SrAg2Hg6 (Immm)

SrAg2Hg6 was modelled from SrMg2Zn6 (Immm) by replacing Zn by Hg, then replacing Mg by Ag.

Method
The DFT code relaxed the cell in PBEsol, with the DFT code's soft PAW datasets, plane waves to 420 eV, Gaussian smearing of 0.1 eV. A copy was also relaxed with the hybrid HSE06.

Computing times, on virtual CPUs of a shared AMD EPYC server
Method | k-points | One run
PBEsol | 8×8×8 | 1.8 min on 1 CPU
HSE06 | 8×8×8 | 56 s on 16 CPUs
One run is the wall time to compute the 9-atom cell from scratch, at fixed geometry with those k-points, plus any analysis of its bands, orbitals and charges, which differs between methods.

A machine-learned potential finds that this structure, once disturbed, distorts and gains at least 32 meV per atom. HSE06 tends to make a metal's bands too wide and its moments too large, so a GGA is often nearer to measurement. The density of states is a broadened average over interpolated bands, and can be 20% or more from the value at the Fermi level itself.

Structure
The crystal is orthorhombic, Immm (No. 71), with a = 3.930 Å, b = 8.600 Å, c = 12.914 Å. Its sites are Ag 4j (0, 1/2, 0.1162); Hg 4h (0, 0.175, 1/2), 8l (0, 0.334, 0.3084); Sr 2a (0, 0, 0).

Properties
Method | Formation energy (eV/atom) | Volume per atom (Å³) | Density of states at E_F (states/eV per atom) | Highest phonon at Γ (cm⁻¹)
PBEsol | −0.135 | 24.25 | 0.34 | 132
HSE06 | −0.135 | 25.78 | 0.33 | n/a

It has no band gap in PBEsol. It has none in HSE06 either. r2SCAN in a DFT program has no result, as it relaxes the crystal to another structure. The machine-learned potential SevenNet-l3i5 has no result, as it relaxes the crystal to another structure.

Stability
At 0 K, PBEsol finds a vibration that is very soft or unstable.